Orthorhombic Y2CoIn from first principles

This crystal was derived from La2CoIn (Cmcm) by replacing La by Y.

r2SCAN: meta-GGA DFT (VASP), gave the structure
PBEsol: plane-wave DFT (VASP), relaxed for itself
PET-OMat-S: machine-learned potential, relaxed for itself

Computing times, on virtual CPUs of a shared Intel Xeon server
Method | k-points | One run
r2SCAN (VASP) | 10×6×10 | not given
r2SCAN (GPAW) | 10×6×10 | 15 min on 8 CPUs
PBEsol (VASP) | 10×6×10 | not given
PET-OMat-S | n/a | under 1 s on 1 CPU
One run is the wall time to compute the 8-atom cell from scratch, at fixed geometry with those k-points, plus any analysis of its bands, orbitals and charges, which differs between methods.

The properties listed below are for a state with no moment on Co. The density of states is a broadened average over interpolated bands, and can be 20% or more from the value at the Fermi level itself.

Method | Formation energy (eV/atom) | Volume per atom (Å³) | Bulk modulus (GPa) | Density of states within 0.4 eV of E_F (states/eV per atom)
r2SCAN | −0.242 | 23.80 | n/a | 0.77
PBEsol | −0.286 | 22.85 | n/a | 0.83
PET-OMat-S | −0.300 | 24.01 | 57 | n/a

It has no band gap in r2SCAN, and the states at the Fermi level are mainly Y d and Co d.

At 0 K, PET-OMat-S finds no imaginary vibration in a supercell of 16 atoms.

The crystal is orthorhombic (Cmcm). Its primitive cell in POSCAR format:
Y2CoIn
1.0
3.6682 0 0
0 0 7.0053
1.8341 -7.4079 0
Co In Y
2 2 4
Direct
0.308 0.75 0.3839
0.692 0.25 0.6161
0.4922 0.75 0.0155
0.5078 0.25 0.9845
0.1445 0.5046 0.711
0.8555 0.4954 0.289
0.8555 0.0046 0.289
0.1445 0.9954 0.711